Relaxed structures: Al6C3N2

In Al6C3N2, one Al atom in 18 (next to 3 C) was replaced by Cr, Mo or Bi. All runs used one cell of 33 atoms, in which the atoms and the lattice relaxed.

Cr substituting for Al (next to 3 C) in Al6C3N2 (R-3m), 1 in 18, spin-polarized, relaxed in r2SCAN (VASP):
33
Lattice="-4.8823 -2.8188 0 0 -5.6375 0 1.6275 0.9396 13.3069" pbc="T T T"
C -3.255 -5.637 0.014
C -1.627 -2.819 0.014
C 0 0 0.009
Al -1.625 -4.698 0.957
Al -3.258 -1.881 0.957
Al 0.001 -1.877 0.957
N -1.622 -4.701 2.806
N -3.261 -1.883 2.806
N 0 -1.872 2.806
Al -3.255 -5.638 3.435
Al -1.627 -2.819 3.435
Al 0 0 3.443
C -3.255 -5.638 5.381
C -1.627 -2.819 5.381
C 0 0 5.425
Al -1.639 -4.691 5.695
Al -3.243 -1.872 5.695
Al 0 -1.893 5.695
Al -3.255 -5.638 7.516
Al -1.627 -2.819 7.516
Cr 0 0 7.504
C -1.607 -4.709 7.926
C -3.275 -1.891 7.927
C 0 -1.856 7.926
Al -1.622 -4.701 9.896
Al -3.26 -1.882 9.897
Al 0 -1.873 9.896
N -3.255 -5.637 10.522
N -1.627 -2.819 10.522
N 0 0 10.527
Al -3.255 -5.637 12.371
Al -1.627 -2.819 12.371
Al -0.001 0 12.377

Cr substituting for Al (next to 3 C) in Al6C3N2 (R-3m), 1 in 18, spin-polarized, relaxed in PBEsol (VASP):
33
Lattice="-4.8843 -2.8199 -0.0001 0 -5.6398 0 1.6282 0.9401 13.3399" pbc="T T T"
C -3.257 -5.639 0.014
C -1.628 -2.821 0.015
C 0.001 0.001 0.01
Al -1.625 -4.699 0.968
Al -3.261 -1.883 0.968
Al 0.002 -1.878 0.968
N -1.622 -4.703 2.823
N -3.262 -1.883 2.823
N 0 -1.873 2.823
Al -3.256 -5.64 3.447
Al -1.628 -2.82 3.447
Al 0 0 3.456
C -3.256 -5.64 5.4
C -1.628 -2.82 5.4
C 0 0 5.445
Al -1.639 -4.693 5.71
Al -3.245 -1.874 5.71
Al 0 -1.893 5.71
Al -3.256 -5.64 7.54
Al -1.628 -2.82 7.54
Cr 0 0 7.496
C -1.588 -4.723 7.939
C -3.296 -1.903 7.939
C 0 -1.834 7.939
Al -1.616 -4.707 9.917
Al -3.268 -1.887 9.918
Al 0 -1.866 9.917
N -3.256 -5.639 10.534
N -1.628 -2.82 10.534
N 0 0 10.556
Al -3.256 -5.639 12.392
Al -1.627 -2.82 12.392
Al -0.001 0 12.408

Mo substituting for Al (next to 3 C) in Al6C3N2 (R-3m), 1 in 18, spin-polarized, relaxed in r2SCAN (VASP):
33
Lattice="-4.9141 -2.8372 0 0.0001 -5.6745 0 1.638 0.9457 13.3155" pbc="T T T"
C -3.271 -5.677 0.01
C -1.638 -2.831 0.01
C -0.005 -0.003 0.007
Al -1.636 -4.739 0.953
Al -3.27 -1.888 0.953
Al -0.008 -1.885 0.953
N -1.635 -4.731 2.8
N -3.279 -1.893 2.799
N 0 -1.887 2.8
Al -3.277 -5.674 3.424
Al -1.638 -2.838 3.424
Al 0 0 3.433
C -3.276 -5.675 5.375
C -1.638 -2.838 5.375
C 0 0 5.397
Al -1.648 -4.724 5.673
Al -3.267 -1.886 5.674
Al 0 -1.902 5.673
Al -3.276 -5.675 7.494
Al -1.638 -2.837 7.494
Mo -0.001 0 7.62
C -1.702 -4.692 7.957
C 0 -1.965 7.957
C -3.213 -1.855 7.957
Al -1.674 -4.708 9.922
Al -3.24 -1.871 9.922
Al 0 -1.933 9.922
N 0 0 10.479
N -3.276 -5.674 10.562
N -1.638 -2.837 10.561
Al -3.276 -5.674 12.402
Al -1.637 -2.838 12.402
Al 0 0 12.353

Mo substituting for Al (next to 3 C) in Al6C3N2 (R-3m), 1 in 18, spin-polarized, relaxed in PBEsol (VASP):
33
Lattice="-4.9158 -2.8381 0 0.0001 -5.6764 0 1.6387 0.9461 13.3474" pbc="T T T"
C -3.273 -5.679 0.01
C -1.639 -2.833 0.011
C -0.004 -0.002 0.008
Al -1.637 -4.739 0.962
Al -3.272 -1.889 0.962
Al -0.007 -1.886 0.962
N -1.635 -4.732 2.817
N -3.28 -1.894 2.817
N 0 -1.888 2.817
Al -3.278 -5.676 3.434
Al -1.639 -2.839 3.434
Al 0 0 3.447
C -3.277 -5.676 5.393
C -1.639 -2.838 5.393
C 0 0 5.42
Al -1.648 -4.725 5.682
Al -3.267 -1.886 5.682
Al 0 -1.904 5.682
Al -3.277 -5.676 7.513
Al -1.639 -2.838 7.513
Mo 0 0 7.615
C -1.687 -4.702 7.973
C -3.229 -1.864 7.973
C 0 -1.948 7.973
Al -1.666 -4.714 9.946
Al -3.249 -1.876 9.947
Al 0 -1.924 9.946
N 0 0 10.504
N -3.277 -5.676 10.574
N -1.638 -2.838 10.574
Al -3.277 -5.675 12.423
Al -1.638 -2.839 12.423
Al 0 0 12.383

Bi substituting for Al (next to 3 C) in Al6C3N2 (R-3m), 1 in 18, spin-polarized, relaxed in r2SCAN (VASP):
33
Lattice="-4.9363 -2.85 0.0012 0.0002 -5.7003 0.0006 1.643 0.9486 13.5882" pbc="T T T"
C -1.644 -2.842 0.049
C -3.283 -5.703 0.05
C -0.008 -0.004 0.07
Al -1.655 -4.753 0.964
Al -3.273 -1.889 0.958
Al -0.007 -1.907 0.964
N -1.657 -4.745 2.842
N -3.278 -1.892 2.831
N -0.002 -1.913 2.841
Al -3.292 -5.706 3.416
Al -1.651 -2.848 3.416
Al 0.006 0.004 3.352
C 0.004 0.003 5.324
C -3.29 -5.699 5.432
C -1.644 -2.85 5.431
Al -1.65 -4.746 5.551
Al -3.281 -1.894 5.598
Al 0.001 -1.906 5.551
Al -3.297 -5.696 7.655
Al -1.644 -2.858 7.655
Bi -0.015 -0.009 7.826
C -3.109 -1.795 8.237
C -1.842 -4.642 8.268
C -0.005 -2.125 8.268
Al -1.713 -4.712 10.24
Al -0.001 -1.978 10.239
Al -3.226 -1.862 10.222
N 0.002 0.001 10.772
N -3.291 -5.706 10.874
N -1.65 -2.848 10.874
Al 0.004 0.002 12.648
Al -3.292 -5.707 12.716
Al -1.652 -2.848 12.715

Bi substituting for Al (next to 3 C) in Al6C3N2 (R-3m), 1 in 18, spin-polarized, relaxed in PBEsol (VASP):
33
Lattice="-4.9456 -2.8554 -0.0022 -0.001 -5.709 -0.0011 1.6531 0.9544 13.6111" pbc="T T T"
C -3.295 -5.711 0.048
C -1.649 -2.851 0.049
C -0.002 -0.001 0.07
Al -1.659 -4.767 0.978
Al -3.272 -1.889 0.975
Al -0.013 -1.907 0.979
N -1.657 -4.752 2.859
N -3.283 -1.895 2.854
N 0.001 -1.913 2.861
Al -3.296 -5.711 3.424
Al -1.649 -2.852 3.426
Al 0.007 0.004 3.369
C -3.295 -5.707 5.442
C -1.645 -2.853 5.443
C 0.005 0.003 5.355
Al -1.653 -4.752 5.566
Al -3.285 -1.897 5.595
Al 0.002 -1.909 5.567
Al -3.298 -5.704 7.649
Al -1.645 -2.858 7.65
Bi -0.005 -0.003 7.839
C -3.113 -1.797 8.245
C -1.836 -4.65 8.266
C -0.001 -2.119 8.267
Al -1.712 -4.718 10.244
Al 0.003 -1.977 10.245
Al -3.229 -1.864 10.23
N 0.006 0.004 10.772
N -3.295 -5.712 10.876
N -1.649 -2.851 10.877
Al -3.294 -5.71 12.723
Al -1.647 -2.851 12.724
Al 0.007 0.004 12.653
